Relaxed structures: MgZnO2

Biaxial strain was applied to MgZnO2 in the (0001) plane. Positive strain is tensile. Indices refer to the conventional cell of the ordered crystal (R3m). On the cubic axes of the simpler crystal in which Mg and Zn aren't told apart, (0001) is of the type {111}. The atoms and the rest of the lattice relaxed, so that the only stress is the imposed one.

MgZnO2 (R3m), -1.6% biaxial strain in the (0001) plane, relaxed in PBEsol (VASP):
{"group": "R3m", "cell": {"a": 3.183, "c": 15.898}, "sites": [["Mg", "3a", 0, 0, 0.4994], ["O", "3a", 0, 0, 0.1253], ["O", "3a", 0, 0, 0.6233], ["Zn", "3a", 0, 0, 0.0019]]}

MgZnO2 (R3m), -0.8% biaxial strain in the (0001) plane, relaxed in PBEsol (VASP):
{"group": "R3m", "cell": {"a": 3.208, "c": 15.802}, "sites": [["Mg", "3a", 0, 0, 0.501], ["O", "3a", 0, 0, 0.3761], ["O", "3a", 0, 0, 0.8742], ["Zn", "3a", 0, 0, 0.9987]]}

MgZnO2 (R3m), +0.8% biaxial strain in the (0001) plane, relaxed in PBEsol (VASP):
{"group": "R3m", "cell": {"a": 3.26, "c": 15.614}, "sites": [["Mg", "3a", 0, 0, 0.5019], ["O", "3a", 0, 0, 0.375], ["O", "3a", 0, 0, 0.8733], ["Zn", "3a", 0, 0, 0.9997]]}

MgZnO2 (R3m), +1.6% biaxial strain in the (0001) plane, relaxed in PBEsol (VASP):
{"group": "R3m", "cell": {"a": 3.286, "c": 15.521}, "sites": [["Mg", "3a", 0, 0, 0.5023], ["O", "3a", 0, 0, 0.3745], ["O", "3a", 0, 0, 0.8729], ["Zn", "3a", 0, 0, 0.0003]]}

MgZnO2 (R3m), +1.6% biaxial strain in the (0001) plane, other dimensions held, relaxed in PBEsol (VASP):
{"group": "R3m", "cell": {"a": 3.286, "c": 15.708}, "sites": [["Mg", "3a", 0, 0, 0.5019], ["O", "3a", 0, 0, 0.3749], ["O", "3a", 0, 0, 0.8734], ["Zn", "3a", 0, 0, 0.9998]]}
